Tetragonal Sc2Fe2Sn from first principles

The starting structure is that of Hf2Ni2Sn (P42/mnm), with Ni replaced by Fe, and Hf replaced by Sc.

Method
VASP relaxed the atoms and the lattice in PBE, with PBE PAW potentials (Sc_sv, Fe_pv, Sn_d), a 520 eV cutoff, Gaussian smearing of 0.1 eV and 4×4×4 k-points along the computed cell's own vectors. The spins are collinear and spin–orbit coupling is left out, so no moment has an orbital part. An atom's moment is the part within a sphere round it, so the atoms' moments needn't add up to the cell's. In a test, such moments on V to Ni lay typically 0.2 to 0.4 μB from measured ordered moments. In a test, a search of spin orders like the one below ended with antiparallel spins for three in four known antiferromagnets, and with parallel ones for seven in eight ferromagnets.

Computing times, on virtual CPUs of a shared server
Method | k-points | Work | Runs | Total CPU time
PBE (VASP) | 4×4×4 | 1 cell of 20 atoms, relaxed | 7 | 6.9 h
A total includes any relaxation, mostly from another method's geometry, and further runs for band edges, spin states, other properties or references, whose cells and meshes can differ.

The PBE formation energy is against the pure elements, each relaxed by the same method, and has no fitted corrections. In a test on known compounds, such values lay typically 0.05 eV per atom from measured enthalpies, and over 0.18 in one case of ten. It doesn't show whether the crystal is stable against other compounds.

Results
Property | Method and value
Net spin moment of the 20-atom cell | PBE gives 14.31 μB
Formation energy | PBE gives −0.255 eV/atom
Volume | PBE gives 17.93 Å³ per atom

In PBE the state given has parallel spins, and no gap or one of under 0.1 eV. Its spins started with sizes of 3 μB on Fe. The crystal was first relaxed from a start with parallel spins, and two other patterns of signs were then tried at that geometry. The first state is the one given. The nearest other had antiparallel spins that cancel, and lay 65 meV per atom of Fe above it. An order that wasn't tried may lie lower. The relaxation kept the symmetry of the atoms and their starting spins. Any distortions of under 0.02 Å were then averaged out. The crystal started in the space group P42/mnm and ended in P4/mbm.

Structure
The crystal is tetragonal, P4/mbm (No. 127), with a = 7.028 Å, c = 3.631 Å. These and the sites are of the conventional cell, and the computed one has 20 atoms.

Element | Site | Position | Spin moment in PBE (μB)
Sc | 4g | 0.3246, 0.1754, 0 | −0.23
Fe | 4h | 0.1132, 0.3868, 1/2 | 2.11
Sn | 2b | 0, 0, 1/2 | −0.01